Relaxed structures: SnGe

Films of SnGe with (100) faces were cut to different thicknesses. Hydrogen caps every broken bond. Indices refer to the conventional cell of the ordered crystal (Pmm2). On the cubic axes of the simpler crystal in which Ge and Sn aren't told apart, (100) is of the type {110}. The in-plane lattice was held at the bulk's, and all atoms relaxed.

SnGe (Pmm2), relaxed in PBE (GPAW):
{"group": "Pmm2", "cell": {"a": 4.384, "b": 4.391, "c": 12.441}, "sites": [["Ge", "1a", 0, 0, 0.0041], ["Ge", "1a", 0, 0, 0.5036], ["Ge", "1c", 0.5, 0, 0.613], ["Ge", "1d", 0.5, 0.5, 0.2539], ["Sn", "1b", 0, 0.5, 0.3786], ["Sn", "1b", 0, 0.5, 0.8801], ["Sn", "1c", 0.5, 0, 0.1293], ["Sn", "1d", 0.5, 0.5, 0.7375]]}

The (100) surface of SnGe (Pmm2), 6.6 Å film, hydrogen-capped, relaxed in PBE (GPAW):
20
Lattice="4.3912 0 0 0 12.441 0 0 0 20.2371" pbc="T T F"
H 2.196 2.4 6.401
H 0 11.776 6.552
H 2.196 8.386 6.704
H 0 5.737 6.865
Sn 2.196 3.242 7.922
Ge 2.196 9.275 7.998
Sn 0 10.773 7.973
Ge 0 4.736 8.077
Sn 2.196 1.441 10.119
Ge 0 6.135 10.119
Sn 2.196 7.672 10.119
Ge 0 12.345 10.119
Ge 0 4.736 12.16
Ge 2.196 9.275 12.239
Sn 2.196 3.242 12.316
Sn 0 10.773 12.264
H 0 5.737 13.372
H 2.196 8.386 13.534
H 0 11.776 13.685
H 2.196 2.4 13.836

The (100) surface of SnGe (Pmm2), 11.0 Å film, hydrogen-capped, relaxed in PBE (GPAW):
28
Lattice="4.3912 0 0 0 12.441 0 0 0 24.6208" pbc="T T F"
H 2.196 2.601 6.306
H 0 11.677 6.528
H 2.196 8.293 6.734
H 0 5.886 7.015
Sn 2.196 3.334 7.883
Ge 2.196 9.204 8.014
Sn 0 10.704 7.972
Ge 0 4.811 8.164
Sn 2.196 1.449 10.006
Ge 0 12.347 10.074
Sn 2.196 7.68 10.196
Ge 0 6.134 10.269
Sn 2.196 3.132 12.31
Ge 0 4.687 12.31
Ge 2.196 9.311 12.31
Sn 0 10.858 12.31
Ge 0 6.134 14.351
Sn 2.196 7.68 14.425
Ge 0 12.347 14.547
Sn 2.196 1.449 14.615
Ge 0 4.811 16.457
Ge 2.196 9.204 16.607
Sn 0 10.704 16.649
Sn 2.196 3.334 16.738
H 0 5.886 17.606
H 2.196 8.293 17.887
H 0 11.677 18.093
H 2.196 2.601 18.315

The (100) surface of SnGe (Pmm2), 15.3 Å film, hydrogen-capped, relaxed in PBE (GPAW):
36
Lattice="4.3912 0 0 0 12.441 0 0 0 29.0046" pbc="T T F"
H 2.196 2.668 6.268
H 0 11.676 6.521
H 2.196 8.288 6.741
H 0 5.919 7.08
Sn 2.196 3.351 7.868
Ge 2.196 9.206 8.017
Sn 0 10.706 7.969
Ge 0 4.818 8.206
Sn 2.196 1.453 9.976
Ge 0 12.344 10.078
Sn 2.196 7.681 10.201
Ge 0 6.145 10.315
Sn 2.196 3.176 12.256
Ge 2.196 9.283 12.329
Sn 0 10.833 12.309
Ge 0 4.728 12.384
Sn 2.196 1.458 14.502
Ge 0 6.128 14.502
Sn 2.196 7.706 14.502
Ge 0 12.368 14.502
Ge 0 4.728 16.621
Sn 2.196 3.176 16.748
Ge 2.196 9.283 16.676
Sn 0 10.833 16.696
Ge 0 6.145 18.69
Sn 2.196 7.681 18.804
Ge 0 12.344 18.927
Sn 2.196 1.453 19.028
Ge 0 4.818 20.798
Ge 2.196 9.206 20.988
Sn 0 10.706 21.036
Sn 2.196 3.351 21.137
H 0 5.919 21.924
H 2.196 8.288 22.264
H 0 11.676 22.483
H 2.196 2.668 22.736
